Relaxed structures: CoCuSn6

In CoCuSn6, every Cu atom was replaced by Ni, Pd or Ag. Each began in the structure of CoCuSn6, and the atoms and the lattice relaxed within its symmetry.

CoCuSn6 (R-3), relaxed in optPBE-vdW (VASP):
{"group": "R-3", "cell": {"a": 6.213, "c": 17.413}, "sites": [["Co", "3a", 0, 0, 0], ["Cu", "3b", 0, 0, 0.5], ["Sn", "18f", 0.02, 0.3734, 0.4164]]}

CoCuSn6 (R-3), relaxed in r2SCAN (our DFT code):
{"group": "R-3", "cell": {"a": 6.1, "c": 17.193}, "sites": [["Co", "3a", 0, 0, 0], ["Cu", "3b", 0, 0, 0.5], ["Sn", "18f", 0.0196, 0.645, 0.4173]]}

CoCuSn6 (R-3), relaxed in HSE06 (our DFT code):
{"group": "R-3", "cell": {"a": 6.09, "c": 17.183}, "sites": [["Co", "3a", 0, 0, 0], ["Cu", "3b", 0, 0, 0.5], ["Sn", "18f", 0.0201, 0.3123, 0.7483]]}

CoCuSn6 (R-3), relaxed in LDA (CP2K):
{"group": "R-3", "cell": {"a": 6.013, "c": 16.92}, "sites": [["Co", "3a", 0, 0, 0], ["Cu", "3b", 0, 0, 0.5], ["Sn", "18f", 0.0182, 0.3128, 0.7501]]}

CoNiSn6 (R-3), unstable to distortion according to a learned potential, relaxed in optPBE-vdW (VASP):
{"group": "R-3", "cell": {"a": 6.082, "c": 17.808}, "sites": [["Co", "3a", 0, 0, 0], ["Ni", "3b", 0, 0, 0.5], ["Sn", "18f", 0.006, 0.6887, 0.7503]]}

CoNiSn6 (R-3), unstable to distortion according to a learned potential, relaxed in r2SCAN (our DFT code):
{"group": "R-3", "cell": {"a": 5.981, "c": 17.572}, "sites": [["Co", "3a", 0, 0, 0], ["Ni", "3b", 0, 0, 0.5], ["Sn", "18f", 0.0104, 0.691, 0.752]]}

CoPdSn6 (R-3), unstable to distortion according to a learned potential, relaxed in optPBE-vdW (VASP):
{"group": "R-3", "cell": {"a": 6.226, "c": 17.737}, "sites": [["Co", "3a", 0, 0, 0], ["Pd", "3b", 0, 0, 0.5], ["Sn", "18f", 0.0176, 0.6419, 0.416]]}

CoAgSn6 (R-3), relaxed in PBEsol (our DFT code):
{"group": "R-3", "cell": {"a": 6.35, "c": 16.2}, "sites": [["Ag", "3b", 0, 0, 0.5], ["Co", "3a", 0, 0, 0], ["Sn", "18f", 0.0269, 0.626, 0.414]]}

CoAgSn6 (R-3), relaxed in optPBE-vdW (VASP):
{"group": "R-3", "cell": {"a": 6.517, "c": 16.574}, "sites": [["Ag", "3b", 0, 0, 0.5], ["Co", "3a", 0, 0, 0], ["Sn", "18f", 0.0268, 0.6221, 0.4135]]}

CoAgSn6 (R-3), relaxed in HSE06 (our DFT code):
{"group": "R-3", "cell": {"a": 6.418, "c": 16.239}, "sites": [["Ag", "3b", 0, 0, 0.5], ["Co", "3a", 0, 0, 0], ["Sn", "18f", 0.0261, 0.412, 0.4134]]}

CoAgSn6 (R-3), relaxed in LDA (CP2K):
{"group": "R-3", "cell": {"a": 6.29, "c": 16.147}, "sites": [["Ag", "3b", 0, 0, 0.5], ["Co", "3a", 0, 0, 0], ["Sn", "18f", 0.0263, 0.4018, 0.4143]]}

CoPdSn6 (R-3), held on the lattice of CoCuSn6, relaxed in PBEsol (our DFT code):
{"group": "R-3", "cell": {"a": 6.063, "c": 17.01}, "sites": [["Co", "3a", 0, 0, 0], ["Pd", "3b", 0, 0, 0.5], ["Sn", "18f", 0.0201, 0.6411, 0.4166]]}

CoPdSn6 (R-3), held on the lattice of CoCuSn6, relaxed in optPBE-vdW (VASP):
{"group": "R-3", "cell": {"a": 6.214, "c": 17.409}, "sites": [["Co", "3a", 0, 0, 0], ["Pd", "3b", 0, 0, 0.5], ["Sn", "18f", 0.0195, 0.6415, 0.4161]]}

CoPdSn6 (R-3), held on the lattice of CoCuSn6, relaxed in r2SCAN (our DFT code):
{"group": "R-3", "cell": {"a": 6.1, "c": 17.196}, "sites": [["Co", "3a", 0, 0, 0], ["Pd", "3b", 0, 0, 0.5], ["Sn", "18f", 0.018, 0.3817, 0.4177]]}
